CuNi5Mn2 (I4/mmm)

CuNi5Mn2 was derived from Ni3In (Pm-3m) by replacing In by Sb, then replacing 16.7% of the Ni by Cu in an ordered pattern, then replacing Sb by Mn.

How was it computed?
VASP relaxed the cell in r2SCAN, with PBE PAW potentials (Mn_pv, Ni, Cu), a 500 eV cutoff, Gaussian smearing of 0.1 eV. That geometry also served for rev-vdW-DF2+SOC (VASP). A copy was also relaxed with PBEsol (VASP).

Computing times, on virtual CPUs of a shared Intel Xeon server
Method | k-points | One run
r2SCAN (VASP) | 9×9×9 | not given
PBEsol (VASP) | 9×9×9 | not given
rev-vdW-DF2+SOC (VASP) | 9×9×9 | not given
rMS-RPBEl (VASP) | 9×9×9 | not given
PBEsol+DMFT (w2dynamics) | 10×10×10 | 17 min on 16 CPUs
One run is the wall time to compute the 8-atom cell from scratch, at fixed geometry with those k-points, plus any analysis of its bands, orbitals and charges, which differs between methods. DMFT's k-points and times are for primitive cells, which can have fewer atoms, and one run covers its bands and all the iterations of its loop.

r2SCAN tends to overstate a metal's moments. The formation energy's elemental references include antiferromagnetic fcc Mn. The density of states is a broadened average over interpolated bands, and can be 20% or more from the value at the Fermi level itself. The spins were started parallel, and another order may lie lower.

What does the calculation predict?
Formation energy (eV/atom): r2SCAN gives −0.174, PBEsol gives −0.063
Spin moment per atom (μB): r2SCAN gives 1.27, PBEsol gives 1.08, rev-vdW-DF2+SOC gives 1.10
Volume per atom (Å³): r2SCAN gives 11.31, PBEsol gives 10.93
Density of states at E_F (states/eV per atom): r2SCAN gives 0.63, PBEsol gives 0.99, rev-vdW-DF2+SOC gives 1.00

It has no band gap in r2SCAN, and the states at the Fermi level are mainly Ni d. Dynamical mean-field theory (PBEsol+DMFT in w2dynamics; U = 9.4 eV and J = 0.98 eV on Cu d; U = 6 eV and J = 0.76 eV on Mn d; U = 8.5 eV and J = 0.93 eV on Ni d) describes the paramagnet at 600 K. Such results depend on U and J. The paramagnet is a bad metal, in which d electrons of Mn scatter too strongly to form quasiparticles, so it has no mass enhancement. It has unscreened d moments of up to 3.5 μB.

What is known of its stability?
At 0 K, the machine-learned potential MACE-MPA-0 finds no imaginary vibration in a supercell of 64 atoms.

Where are the atoms?
data_CuNi5Mn2
_symmetry_space_group_name_H-M 'I4/mmm'
_symmetry_Int_Tables_number 139
_cell_length_a 5.075
_cell_length_b 5.075
_cell_length_c 7.028
_cell_angle_alpha 90
_cell_angle_beta 90
_cell_angle_gamma 90
loop_
_atom_site_label
_atom_site_fract_x
_atom_site_fract_y
_atom_site_fract_z
Cu1 0 0 0.5
Ni1 0 0 0
Ni2 0.25 0.25 0.25
Mn1 0 0.5 0